Relaxed structures: ScIn2AlN4

In ScIn2AlN4, every In atom was replaced by Ga or Y. Each began in the structure of ScIn2AlN4, and the atoms and the lattice relaxed within its symmetry.

ScIn2AlN4 (P2/m), relaxed in LDA (Quantum ESPRESSO):
{"group": "P2/m", "cell": {"a": 5.413, "b": 3.144, "c": 5.43, "beta": 109.45}, "sites": [["Al", "1f", 0, 0.5, 0.5], ["In", "1e", 0.5, 0.5, 0], ["In", "1g", 0.5, 0, 0.5], ["N", "2m", 0.2268, 0, 0.7304], ["N", "2n", 0.2305, 0.5, 0.2534], ["Sc", "1a", 0, 0, 0]]}

ScGa2AlN4 (P2/m), relaxed in r2SCAN (VASP):
{"group": "P2/m", "cell": {"a": 5.176, "b": 3.034, "c": 5.222, "beta": 109.25}, "sites": [["Al", "1f", 0, 0.5, 0.5], ["Ga", "1e", 0.5, 0.5, 0], ["Ga", "1g", 0.5, 0, 0.5], ["N", "2m", 0.2495, 0, 0.7363], ["N", "2n", 0.2532, 0.5, 0.2628], ["Sc", "1a", 0, 0, 0]]}

ScGa2AlN4 (P2/m), relaxed in LDA (Quantum ESPRESSO):
{"group": "P2/m", "cell": {"a": 5.117, "b": 3.006, "c": 5.167, "beta": 109.26}, "sites": [["Al", "1f", 0, 0.5, 0.5], ["Ga", "1e", 0.5, 0.5, 0], ["Ga", "1g", 0.5, 0, 0.5], ["N", "2m", 0.2499, 0, 0.737], ["N", "2n", 0.2521, 0.5, 0.2613], ["Sc", "1a", 0, 0, 0]]}

ScY2AlN4 (P2/m), relaxed in r2SCAN (VASP):
{"group": "P2/m", "cell": {"a": 5.657, "b": 3.259, "c": 5.69, "beta": 110.22}, "sites": [["Al", "1f", 0, 0.5, 0.5], ["N", "2m", 0.2223, 0, 0.7319], ["N", "2n", 0.2336, 0.5, 0.2456], ["Sc", "1a", 0, 0, 0], ["Y", "1e", 0.5, 0.5, 0], ["Y", "1g", 0.5, 0, 0.5]]}

ScY2AlN4 (P2/m), relaxed in LDA (Quantum ESPRESSO):
{"group": "P2/m", "cell": {"a": 5.576, "b": 3.216, "c": 5.614, "beta": 110.27}, "sites": [["Al", "1f", 0, 0.5, 0.5], ["N", "2m", 0.2223, 0, 0.7328], ["N", "2n", 0.233, 0.5, 0.2445], ["Sc", "1a", 0, 0, 0], ["Y", "1e", 0.5, 0.5, 0], ["Y", "1g", 0.5, 0, 0.5]]}

ScGa2AlN4 (P2/m), held on the lattice of ScIn2AlN4, relaxed in r2SCAN (VASP):
{"group": "P2/m", "cell": {"a": 5.489, "b": 3.18, "c": 5.495, "beta": 109.39}, "sites": [["Al", "1f", 0, 0.5, 0.5], ["Ga", "1e", 0.5, 0.5, 0], ["Ga", "1g", 0.5, 0, 0.5], ["N", "2m", 0.2679, 0, 0.7542], ["N", "2n", 0.2342, 0.5, 0.2776], ["Sc", "1a", 0, 0, 0]]}

ScGa2AlN4 (P2/m), held on the lattice of ScIn2AlN4, relaxed in LDA (Quantum ESPRESSO):
{"group": "P2/m", "cell": {"a": 5.413, "b": 3.144, "c": 5.43, "beta": 109.44}, "sites": [["Al", "1f", 0, 0.5, 0.5], ["Ga", "1e", 0.5, 0.5, 0], ["Ga", "1g", 0.5, 0, 0.5], ["N", "2m", 0.2649, 0, 0.7515], ["N", "2n", 0.236, 0.5, 0.2729], ["Sc", "1a", 0, 0, 0]]}
